Relaxed structures: Ti3WNi2

Films of Ti3WNi2 with (110) faces were cut to different thicknesses. Each has the bulk's composition, and bare surfaces. The in-plane lattice was held at the bulk's, and all atoms relaxed.

The (110) surface of Ti3WNi2 (P4/mmm), 4.4 Å film, relaxed in r2SCAN:
12
Lattice="8.8718 0 0 0 4.3929 0 0 0 15.1835" pbc="T T F"
Ti 0 2.196 6.488
Ti 2.957 2.196 6.525
Ti 5.915 2.196 6.525
W 4.436 0 6.582
Ni 1.365 0 6.797
Ni 7.506 0 6.797
Ni 1.365 2.196 8.386
Ni 7.506 2.196 8.386
W 4.436 2.196 8.602
Ti 0 0 8.696
Ti 2.957 0 8.658
Ti 5.915 0 8.658

The (110) surface of Ti3WNi2 (P4/mmm), 4.4 Å film, relaxed in PBEsol:
12
Lattice="8.7959 0 0 0 4.367 0 0 0 15.1835" pbc="T T F"
Ti 0 2.184 6.481
Ti 2.928 2.184 6.522
Ti 5.867 2.184 6.522
W 4.398 0 6.595
Ni 1.353 0 6.797
Ni 7.443 0 6.797
Ni 1.353 2.184 8.387
Ni 7.443 2.184 8.387
W 4.398 2.184 8.588
Ti 0 0 8.702
Ti 2.928 0 8.661
Ti 5.867 0 8.661

The (110) surface of Ti3WNi2 (P4/mmm), 6.6 Å film, relaxed in r2SCAN:
18
Lattice="8.8718 0 0 0 4.3929 0 0 0 17.367" pbc="T T F"
W 4.436 0 6.518
Ti 2.943 2.196 6.479
Ti 5.929 2.196 6.479
Ti 0 2.196 6.557
Ni 1.391 0 6.721
Ni 7.48 0 6.721
Ti 0 0 8.683
Ti 2.938 0 8.683
Ti 5.934 0 8.683
Ni 1.359 2.196 8.683
W 4.436 2.196 8.683
Ni 7.513 2.196 8.683
Ni 1.391 0 10.646
Ni 7.48 0 10.646
W 4.436 0 10.849
Ti 0 2.196 10.81
Ti 2.943 2.196 10.888
Ti 5.929 2.196 10.888

The (110) surface of Ti3WNi2 (P4/mmm), 6.6 Å film, relaxed in PBEsol:
18
Lattice="8.7959 0 0 0 4.367 0 0 0 17.367" pbc="T T F"
W 4.398 0 6.546
Ti 2.922 2.184 6.486
Ti 5.874 2.184 6.486
Ti 0 2.184 6.566
Ni 1.381 0 6.725
Ni 7.415 0 6.725
Ti 0 0 8.683
Ti 2.908 0 8.683
Ti 5.888 0 8.683
Ni 1.346 2.184 8.683
W 4.398 2.184 8.683
Ni 7.45 2.184 8.683
Ni 1.381 0 10.642
Ni 7.415 0 10.642
W 4.398 0 10.821
Ti 0 2.184 10.801
Ti 2.922 2.184 10.881
Ti 5.874 2.184 10.881
